Relaxed structures: HfTa2Si6

In HfTa2Si6, a fraction x of the Hf atoms was replaced by Nb. Every composition used one cell of 18 atoms with 2 of these sites, and the atoms and the lattice relaxed.

HfNbTa4Si12 (I222), relaxed in PBEsol (VASP):
{"group": "I222", "cell": {"a": 4.79, "b": 8.282, "c": 13.196}, "sites": [["Hf", "2b", 0, 0.5, 0.5], ["Nb", "2d", 0, 0.5, 0], ["Si", "4g", 0, 0.16, 0], ["Si", "4h", 0, 0.1567, 0.5], ["Si", "8k", 0.2399, 0.0815, 0.8313], ["Si", "8k", 0.2405, 0.0793, 0.3338], ["Ta", "8k", 0.2471, 0.2509, 0.6667]]}
